Relaxed structures: GaAlO3

Biaxial strain was applied to GaAlO3 in the (11-20) plane. Positive strain is tensile. Indices refer to the conventional cell of the ordered crystal (R3m). The atoms and the rest of the lattice relaxed, so that the only stress is the imposed one.

GaAlO3 (R3m), -1.6% biaxial strain in the (11-20) plane, relaxed in PBEsol (VASP):
{"group": "Cm", "cell": {"a": 5.243, "b": 3.123, "c": 6.014, "beta": 106.9}, "sites": [["Al", "2a", 0.305, 0, 0.9189], ["Ga", "2a", 0.3088, 0.5, 0.42], ["O", "2a", 0.1977, 0, 0.5869], ["O", "2a", 0.419, 0, 0.2481], ["O", "2a", 0.4664, 0.5, 0.9172]]}

GaAlO3 (R3m), -1.6% biaxial strain in the (11-20) plane, relaxed in PBE (CP2K):
{"group": "Cm", "cell": {"a": 5.295, "b": 3.151, "c": 6.083, "beta": 106.87}, "sites": [["Al", "2a", 0.3051, 0, 0.9191], ["Ga", "2a", 0.3087, 0.5, 0.42], ["O", "2a", 0.198, 0, 0.5879], ["O", "2a", 0.4186, 0, 0.247], ["O", "2a", 0.4666, 0.5, 0.9169]]}

GaAlO3 (R3m), -0.8% biaxial strain in the (11-20) plane, relaxed in PBEsol (VASP):
{"group": "Cm", "cell": {"a": 5.286, "b": 3.099, "c": 6.062, "beta": 106.9}, "sites": [["Al", "2a", 0.3057, 0, 0.919], ["Ga", "2a", 0.3076, 0.5, 0.4198], ["O", "2a", 0.1966, 0, 0.5871], ["O", "2a", 0.4174, 0, 0.2478], ["O", "2a", 0.4696, 0.5, 0.9172]]}

GaAlO3 (R3m), -0.8% biaxial strain in the (11-20) plane, relaxed in PBE (CP2K):
{"group": "Cm", "cell": {"a": 5.338, "b": 3.128, "c": 6.132, "beta": 106.87}, "sites": [["Al", "2a", 0.3058, 0, 0.9192], ["Ga", "2a", 0.3076, 0.5, 0.4198], ["O", "2a", 0.1969, 0, 0.5881], ["O", "2a", 0.4171, 0, 0.2469], ["O", "2a", 0.4696, 0.5, 0.917]]}

GaAlO3 (R3m), +0.8% biaxial strain in the (11-20) plane, relaxed in PBEsol (VASP):
{"group": "Cm", "cell": {"a": 5.371, "b": 3.056, "c": 6.16, "beta": 106.9}, "sites": [["Al", "2a", 0.1931, 0.5, 0.0808], ["Ga", "2a", 0.1944, 0, 0.5804], ["O", "2a", 0.0249, 0, 0.0827], ["O", "2a", 0.0857, 0.5, 0.7526], ["O", "2a", 0.3049, 0.5, 0.4125]]}

GaAlO3 (R3m), +0.8% biaxial strain in the (11-20) plane, relaxed in PBE (CP2K):
{"group": "Cm", "cell": {"a": 5.424, "b": 3.087, "c": 6.231, "beta": 106.87}, "sites": [["Al", "2a", 0.1931, 0.5, 0.0806], ["Ga", "2a", 0.1943, 0, 0.5804], ["O", "2a", 0.0252, 0, 0.0828], ["O", "2a", 0.0859, 0.5, 0.7535], ["O", "2a", 0.3045, 0.5, 0.4117]]}

GaAlO3 (R3m), +1.6% biaxial strain in the (11-20) plane, relaxed in PBEsol (VASP):
{"group": "Cm", "cell": {"a": 5.414, "b": 3.037, "c": 6.209, "beta": 106.9}, "sites": [["Al", "2a", 0.3074, 0, 0.9193], ["Ga", "2a", 0.3047, 0.5, 0.4195], ["O", "2a", 0.1947, 0, 0.5875], ["O", "2a", 0.4127, 0, 0.2473], ["O", "2a", 0.4774, 0.5, 0.9173]]}

GaAlO3 (R3m), +1.6% biaxial strain in the (11-20) plane, relaxed in PBE (CP2K):
{"group": "Cm", "cell": {"a": 5.467, "b": 3.069, "c": 6.281, "beta": 106.87}, "sites": [["Al", "2a", 0.3074, 0, 0.9195], ["Ga", "2a", 0.305, 0.5, 0.4195], ["O", "2a", 0.195, 0, 0.5883], ["O", "2a", 0.4125, 0, 0.2464], ["O", "2a", 0.4771, 0.5, 0.9173]]}

GaAlO3 (R3m), +1.6% biaxial strain in the (11-20) plane, other dimensions held, relaxed in PBEsol (VASP):
{"group": "Cm", "cell": {"a": 5.414, "b": 3.076, "c": 6.209, "beta": 106.9}, "sites": [["Al", "2a", 0.307, 0, 0.9194], ["Ga", "2a", 0.3056, 0.5, 0.4197], ["O", "2a", 0.1951, 0, 0.587], ["O", "2a", 0.4141, 0, 0.2477], ["O", "2a", 0.4752, 0.5, 0.9172]]}

GaAlO3 (R3m), +1.6% biaxial strain in the (11-20) plane, other dimensions held, relaxed in PBE (CP2K):
{"group": "Cm", "cell": {"a": 5.467, "b": 3.107, "c": 6.281, "beta": 106.87}, "sites": [["Al", "2a", 0.3071, 0, 0.9196], ["Ga", "2a", 0.3057, 0.5, 0.4196], ["O", "2a", 0.1954, 0, 0.5879], ["O", "2a", 0.4138, 0, 0.2468], ["O", "2a", 0.475, 0.5, 0.9171]]}
